Relaxed structures: TaW

In TaW, every Ta atom was replaced by Al, Nb or Mo. Each began in the structure of TaW, and the atoms and the lattice relaxed within its symmetry.

AlW (Cmm2), unstable to distortion according to a learned potential, relaxed in PBEsol (VASP):
{"group": "Cmm2", "cell": {"a": 3.215, "b": 4.406, "c": 13.033}, "sites": [["Al", "2a", 0, 0, 0.3339], ["Al", "2a", 0, 0, 0.6608], ["Al", "2b", 0, 0.5, 0.8373], ["W", "2a", 0, 0, 0.0006], ["W", "2b", 0, 0.5, 0.1692], ["W", "2b", 0, 0.5, 0.4982]]}

NbW (Cmm2), relaxed in PBEsol (VASP):
{"group": "Cmm2", "cell": {"a": 3.194, "b": 4.529, "c": 13.652}, "sites": [["Nb", "2a", 0, 0, 0.3313], ["Nb", "2a", 0, 0, 0.6633], ["Nb", "2b", 0, 0.5, 0.8384], ["W", "2a", 0, 0, 0.005], ["W", "2b", 0, 0.5, 0.1644], ["W", "2b", 0, 0.5, 0.4977]]}

MoW (Cmm2), relaxed in PBEsol (VASP):
{"group": "Cmm2", "cell": {"a": 3.145, "b": 4.457, "c": 13.3}, "sites": [["Mo", "2a", 0, 0, 0.3337], ["Mo", "2a", 0, 0, 0.667], ["Mo", "2b", 0, 0.5, 0.8326], ["W", "2a", 0, 0, 0.9993], ["W", "2b", 0, 0.5, 0.167], ["W", "2b", 0, 0.5, 0.5004]]}

MoW (Cmm2), held on the lattice of TaW, relaxed in PBEsol (VASP):
{"group": "Cmm2", "cell": {"a": 3.198, "b": 4.581, "c": 13.564}, "sites": [["Mo", "2a", 0, 0, 0.3336], ["Mo", "2a", 0, 0, 0.6667], ["Mo", "2b", 0, 0.5, 0.833], ["W", "2a", 0, 0, 0.9996], ["W", "2b", 0, 0.5, 0.1668], ["W", "2b", 0, 0.5, 0.5002]]}
